Relaxed structures from a DFT study of Ca on Ga's site in ZnInGaO4 (R3m); ordered model

They can include metastable forms, forms that only their symmetry keeps from distorting, and reference structures, such as a clean host or a free molecule. Many lattices were held, and may come from another functional.

A supercell with the defect (1 Ca, 8 Ga, 9 In, 36 O and 9 Zn atoms, charge -1), relaxed in r2SCAN:
63
Lattice="-4.9757 -8.6182 0 -9.9514 0 0 3.3171 -3.8303 -8.603" pbc="T T T"
Zn 3.313 -3.832 -8.602
O -3.315 -7.659 -8.383
O -5.007 -10.547 -8.077
O -1.624 -10.54 -8.067
O -6.663 -7.68 -8.077
O 0.032 -7.676 -8.063
O -4.965 -4.754 -8.067
O -1.656 -4.751 -8.063
O -8.291 -10.532 -8.041
O 1.649 -4.793 -8.033
Ga -11.596 -10.577 -6.06
Ga -4.99 -10.571 -6.079
Ga -8.292 -10.534 -6.078
O -3.315 -9.821 -6.132
O -9.956 -9.578 -6.084
O -6.632 -9.576 -6.105
Ga -9.913 -7.654 -6.076
Ga -6.673 -7.655 -6.079
Ca -3.32 -7.665 -6.139
O -8.292 -6.696 -6.071
O -5.183 -6.582 -6.133
O -1.457 -6.587 -6.126
Ga -8.291 -4.788 -6.059
Ga -5.005 -4.756 -6.06
Ga -1.633 -4.759 -6.076
O -6.643 -3.837 -6.105
O -3.32 -3.835 -6.084
O 0.008 -3.836 -6.071
O -9.946 -7.677 -4.107
O -6.639 -7.685 -4.115
O -8.278 -4.78 -4.108
O -4.984 -4.766 -4.09
O -1.668 -4.776 -4.107
O -6.619 -1.934 -4.09
O -3.309 -1.911 -4.135
O -0.023 -1.908 -4.114
O -3.32 -7.663 -3.94
In -8.29 -6.711 -3.063
In -9.956 -3.825 -3.062
In -13.271 -9.577 -3.016
In -9.946 -9.577 -3.048
In -6.635 -9.577 -3.043
In -11.608 -6.702 -3.017
In -4.977 -6.705 -3.017
In -3.315 -3.826 -3.048
In -6.627 -3.827 -2.949
O -11.575 -8.63 -1.964
O -8.287 -8.622 -1.988
O -5.009 -8.638 -1.954
O -6.64 -5.787 -1.994
O -9.945 -5.742 -1.997
O -3.309 -5.71 -1.964
O -8.331 -2.858 -1.994
O -1.658 -2.867 -1.988
O -4.928 -2.846 -1.986
Zn -11.605 -8.613 -0.011
Zn -8.288 -8.619 -0.027
Zn -6.63 -5.781 -0.003
Zn -9.956 -5.747 -0.025
Zn -3.311 -5.742 -0.011
Zn -4.941 -2.852 -0.003
Zn -1.658 -2.866 -0.027
Zn -8.322 -2.85 -0.002

A supercell with the defect (1 Ca, 24 Ga, 25 In, 100 O and 25 Zn atoms, charge -1), relaxed in r2SCAN:
175
Lattice="-8.2929 -4.7879 8.603 0 9.5758 8.603 -8.2929 4.7879 -8.603" pbc="T T T"
Ga -9.945 3.834 -6.059
Ga -6.642 3.834 -6.059
O -8.294 4.787 -6.114
Ga -8.294 6.695 -6.059
O -9.934 3.84 -4.109
O -6.653 3.841 -4.109
O -8.293 6.681 -4.109
In -9.951 1.915 -3.053
In -6.636 1.915 -3.053
In -11.61 4.789 -3.053
In -4.977 4.789 -3.053
In -9.953 7.659 -3.053
In -6.634 7.659 -3.053
In -13.268 1.916 -3.043
In -3.319 1.916 -3.043
In -8.294 10.531 -3.043
In -8.293 4.787 -2.933
O -8.294 2.823 -1.993
O -11.615 2.87 -1.996
O -4.972 2.87 -1.996
O -9.995 5.77 -1.992
O -6.592 5.77 -1.992
O -8.294 8.623 -1.996
Zn -0.001 0 0.003
Zn -8.293 2.829 0.006
Zn -11.622 2.866 -0.025
Zn -4.965 2.866 -0.025
Zn -9.99 5.767 0.006
Zn -6.597 5.767 0.007
Zn -8.294 8.631 -0.025
O -8.293 4.788 0.22
O -9.998 1.883 0.526
O -6.589 1.883 0.526
O -11.661 4.763 0.526
O -4.926 4.763 0.526
O -9.956 7.716 0.526
O -6.631 7.716 0.526
O -13.285 1.906 0.555
O -3.302 1.906 0.555
O -8.293 10.551 0.555
O -8.294 2.613 2.446
O -10.177 5.875 2.446
O -6.41 5.875 2.446
Ga -11.625 -0.971 2.528
Ga -8.293 -0.959 2.53
Ga -4.962 -0.971 2.528
O -13.274 -0.004 2.516
O -9.972 -0.046 2.521
O -6.615 -0.046 2.521
O -3.313 -0.004 2.516
Ga -13.267 1.916 2.525
Ga -9.973 1.856 2.519
Ga -6.614 1.856 2.519
Ga -3.32 1.916 2.525
O -14.933 2.87 2.516
O -11.61 2.873 2.506
O -4.977 2.873 2.506
O -1.654 2.87 2.516
Ga -14.946 4.781 2.528
Ga -11.672 4.799 2.519
Ca -8.293 4.788 2.47
Ga -4.915 4.799 2.519
Ga -1.641 4.782 2.528
O -13.319 5.75 2.521
O -3.268 5.75 2.521
Ga -13.27 7.661 2.531
Ga -9.993 7.708 2.519
Ga -6.594 7.708 2.519
Ga -3.317 7.661 2.53
O -8.293 8.617 2.506
O -11.64 8.658 2.521
O -4.947 8.658 2.521
Ga -8.293 10.531 2.525
Ga -11.615 10.552 2.528
Ga -4.972 10.552 2.528
O -9.953 11.496 2.516
O -6.634 11.496 2.516
O -11.618 -0.965 4.484
O -8.293 -0.96 4.484
O -4.969 -0.965 4.484
O -13.266 1.917 4.471
O -9.964 1.909 4.491
O -6.623 1.909 4.491
O -3.321 1.917 4.47
O -14.937 4.784 4.484
O -11.622 4.78 4.491
O -4.965 4.78 4.491
O -1.65 4.784 4.484
O -13.271 7.661 4.484
O -9.951 7.674 4.491
O -6.636 7.674 4.491
O -3.316 7.661 4.484
O -11.613 10.543 4.484
O -8.294 10.529 4.47
O -4.974 10.543 4.484
O -8.293 4.787 4.673
In -9.956 0.002 5.549
In -6.631 0.002 5.549
In -13.269 5.74 5.549
In -3.318 5.741 5.549
In -11.607 8.62 5.549
In -4.98 8.62 5.549
In -8.294 -2.872 5.562
In -11.612 2.871 5.552
In -8.294 2.868 5.593
In -4.975 2.871 5.552
In -9.955 5.747 5.593
In -6.631 5.747 5.593
In -14.927 8.617 5.562
In -8.294 8.62 5.552
In -1.66 8.617 5.562
O -9.95 -1.915 6.618
O -6.637 -1.915 6.618
O -8.294 0.949 6.622
O -11.608 0.952 6.613
O -4.979 0.952 6.613
O -13.273 3.835 6.613
O -3.315 3.835 6.613
O -14.927 6.704 6.618
O -11.618 6.707 6.622
O -4.969 6.707 6.622
O -1.661 6.704 6.618
O -13.27 9.574 6.618
O -9.958 9.576 6.613
O -6.629 9.576 6.613
O -3.317 9.574 6.618
O -9.988 3.809 6.656
O -6.599 3.809 6.656
O -8.293 6.744 6.656
Zn -9.946 -1.917 8.592
Zn -6.641 -1.917 8.593
Zn -11.593 0.958 8.579
Zn -8.293 0.96 8.59
Zn -4.993 0.958 8.579
Zn -13.26 3.844 8.579
Zn -9.959 3.826 8.61
Zn -6.628 3.826 8.61
Zn -3.327 3.844 8.579
Zn -14.926 6.708 8.593
Zn -11.608 6.702 8.59
Zn -8.293 6.711 8.61
Zn -4.978 6.701 8.59
Zn -1.661 6.708 8.592
Zn -13.273 9.571 8.593
Zn -9.96 9.561 8.579
Zn -6.627 9.56 8.579
Zn -3.314 9.571 8.593
O -8.294 -2.872 9.163
O -9.939 -0.006 9.156
O -6.648 -0.006 9.156
O -11.619 2.868 9.169
O -8.293 2.871 9.168
O -4.968 2.868 9.169
O -9.954 5.746 9.168
O -6.633 5.746 9.168
O -13.267 5.759 9.156
O -3.32 5.759 9.156
O -14.927 8.617 9.163
O -11.622 8.609 9.156
O -8.294 8.627 9.169
O -4.965 8.609 9.156
O -1.66 8.617 9.163
O -8.293 0.963 11.12
Ga -8.293 2.874 11.137
O -9.95 3.831 11.118
O -6.637 3.831 11.118
Ga -9.951 5.744 11.137
Ga -6.636 5.744 11.137
O -11.606 6.7 11.12
O -8.293 6.7 11.118
O -4.981 6.7 11.12
O -8.293 2.875 13.09
O -9.95 5.744 13.09
O -6.637 5.744 13.09
O -8.294 4.787 15.229

A supercell with the defect (1 Ca, 8 Ga, 9 In, 36 O and 9 Zn atoms, charge -1), relaxed in HSE06:
63
Lattice="-4.9688 -8.6062 0 -9.9376 0 0 3.3125 -3.825 -8.6122" pbc="T T T"
O -3.313 -7.649 -8.369
O -4.999 -10.532 -8.082
O -1.628 -10.527 -8.073
O -6.653 -7.668 -8.082
O 0.026 -7.663 -8.068
O -4.963 -4.751 -8.073
O -1.656 -4.75 -8.068
O -8.282 -10.518 -8.043
O 1.646 -4.786 -8.036
Ga -11.587 -10.562 -6.068
Ga -4.982 -10.558 -6.084
Ga -8.283 -10.52 -6.082
O -3.314 -9.808 -6.128
O -9.947 -9.564 -6.088
O -6.624 -9.562 -6.107
Ca -3.318 -7.655 -6.134
Ga -9.903 -7.641 -6.081
Ga -6.665 -7.643 -6.084
O -8.284 -6.69 -6.076
O -5.18 -6.574 -6.129
O -1.457 -6.579 -6.12
Ga -8.282 -4.782 -6.066
Ga -5.002 -4.754 -6.068
Ga -1.631 -4.757 -6.081
O -6.634 -3.831 -6.101
O -3.318 -3.833 -6.088
O 0.003 -3.83 -6.076
O -9.932 -7.667 -4.108
O -6.634 -7.675 -4.116
O -8.273 -4.777 -4.116
O -4.975 -4.763 -4.095
O -1.668 -4.769 -4.108
O -6.612 -1.928 -4.095
O -3.308 -1.91 -4.14
O -0.026 -1.908 -4.116
O -3.318 -7.654 -3.939
In -9.934 -9.564 -3.058
In -6.628 -9.565 -3.055
In -8.281 -6.703 -3.071
In -9.945 -3.821 -3.071
In -3.312 -3.822 -3.058
In -13.254 -9.566 -3.026
In -11.593 -6.694 -3.026
In -4.973 -6.697 -3.026
In -6.62 -3.823 -2.979
O -11.561 -8.619 -1.977
O -8.277 -8.612 -2.002
O -5.005 -8.627 -1.97
O -6.633 -5.773 -2.015
O -9.933 -5.735 -2.011
O -3.307 -5.703 -1.977
O -8.316 -2.859 -2.015
O -1.659 -2.863 -2.002
O -4.928 -2.846 -2.007
Zn -11.591 -8.603 -0.016
Zn -8.28 -8.608 -0.034
Zn -4.975 -8.609 -0.008
Zn -6.624 -5.77 -0.017
Zn -9.944 -5.74 -0.031
Zn -3.309 -5.735 -0.016
Zn -4.94 -2.851 -0.018
Zn -1.659 -2.865 -0.034
Zn -8.31 -2.85 -0.016

A supercell with the defect (1 Ca, 8 Ga, 9 In, 36 O and 9 Zn atoms, charge -1), relaxed in PBEsol:
63
Lattice="-4.9748 -8.6167 0 -9.9497 0 0 3.3166 -3.8296 -8.5971" pbc="T T T"
O -3.316 -7.658 -8.375
O -5.006 -10.545 -8.076
O -1.628 -10.539 -8.065
O -6.662 -7.677 -8.076
O 0.028 -7.673 -8.062
O -4.967 -4.755 -8.066
O -1.657 -4.753 -8.062
O -8.292 -10.531 -8.041
O 1.646 -4.792 -8.032
Ga -11.599 -10.576 -6.058
Ga -4.989 -10.571 -6.077
Ga -8.293 -10.533 -6.076
O -3.317 -9.811 -6.131
O -9.958 -9.576 -6.083
O -6.632 -9.575 -6.105
Ga -9.916 -7.651 -6.074
Ga -6.672 -7.653 -6.077
Ca -3.322 -7.665 -6.139
O -8.293 -6.696 -6.069
O -5.177 -6.587 -6.131
O -1.468 -6.593 -6.124
Ga -8.292 -4.788 -6.057
Ga -5.007 -4.759 -6.058
Ga -1.633 -4.762 -6.074
O -6.644 -3.838 -6.104
O -3.322 -3.838 -6.083
O 0.005 -3.836 -6.069
O -9.947 -7.675 -4.104
O -6.64 -7.684 -4.112
O -8.279 -4.78 -4.105
O -4.987 -4.768 -4.088
O -1.67 -4.778 -4.104
O -6.622 -1.935 -4.088
O -3.312 -1.912 -4.133
O -0.024 -1.909 -4.112
O -3.322 -7.663 -3.945
In -8.292 -6.71 -3.061
In -9.957 -3.826 -3.061
In -13.271 -9.576 -3.016
In -9.947 -9.577 -3.048
In -6.636 -9.576 -3.044
In -11.61 -6.703 -3.016
In -4.978 -6.706 -3.016
In -3.317 -3.826 -3.049
In -6.629 -3.828 -2.949
O -11.576 -8.629 -1.965
O -8.288 -8.622 -1.989
O -5.01 -8.637 -1.955
O -6.641 -5.786 -1.993
O -9.946 -5.742 -1.996
O -3.311 -5.711 -1.965
O -8.331 -2.859 -1.993
O -1.661 -2.867 -1.989
O -4.93 -2.847 -1.986
Zn -11.605 -8.613 -0.012
Zn -8.289 -8.618 -0.03
Zn -6.631 -5.778 -0.004
Zn -9.956 -5.747 -0.027
Zn -3.313 -5.742 -0.013
Zn -8.32 -2.851 -0.004
Zn -4.944 -2.853 -0.005
Zn -1.66 -2.866 -0.03
Zn -0.007 -0.002 -0.002
